Computed properties of Mo2RuNi (I4/mmm)

The starting structure is a calculated one from the Alexandria database (agm003183205).

Method
Structure relaxed by r2SCAN in our DFT code. Relaxed separately: PBEsol (our DFT code).

Computing times, on virtual CPUs of a shared AMD EPYC server
Method | k-points | One run
r2SCAN (our DFT code) | 14×14×14 | 37 s on 1 CPU
PBEsol (our DFT code) | 14×14×14 | 29 s on 1 CPU
SCAN (VASP) | 14×14×14 | not given
HSE06 (our DFT code) | 11×11×11 | 26 s on 8 CPUs
HISS+SOC (our DFT code) | 11×11×11 | 2.1 min on 16 CPUs
One run is the wall time to compute the 4-atom cell from scratch, at fixed geometry with those k-points, plus any analysis of its bands, orbitals and charges, which differs between methods.

The properties listed below are for a state with no moment on Ni. The plasma energy is the unscreened one, from the bands' slopes on the Fermi surface, which was sampled on a fine grid of its own, and not on the k-mesh. It is not the plasmon's energy, which is shifted by transitions between bands. Among metals that have been measured, Drude fits to optical data mostly come within 10% of such values for simple and noble metals. They are up to about 40% lower for transition metals and their compounds, and lower still for strongly correlated ones. The mean over directions is a root mean square. The resistivity is only the part that phonons cause in a perfect, ordered crystal, by the Boltzmann equation with harmonic phonons and no thermal expansion. In tests, half of 74 compounds measured 1.1 to 2 times r2SCAN's value, or 1.2 to 2.1 times PBEsol's, in part from their defects. A quarter measured more, carbides often several times as much, and a few about a third less than was computed. The mean over directions is the inverse of the mean conductivity, and is near a polycrystal's value.

Properties
Property | r2SCAN | PBEsol
Formation energy (eV/atom) | 0.007 | −0.019
Volume per atom (Å³) | 13.73 | 13.53
Resistivity from phonons at 300 K (mean over directions), in μΩ cm | 9.5 | 9.4
Drude plasma energy (mean over directions), in eV | 6.84 | 6.77

It has no band gap in r2SCAN, and the states at the Fermi level are mainly Mo d and Ru d. It has none in HSE06 or HISS+SOC either.

Stability
At 0 K, r2SCAN finds no imaginary vibration in a supercell of 500 atoms.

Structure
Tetragonal, I4/mmm (No. 139), with a = 3.802 Å, c = 7.599 Å
Ni 2a (0, 0, 0)
Mo 4d (0, 1/2, 1/4)
Ru 2b (0, 0, 1/2)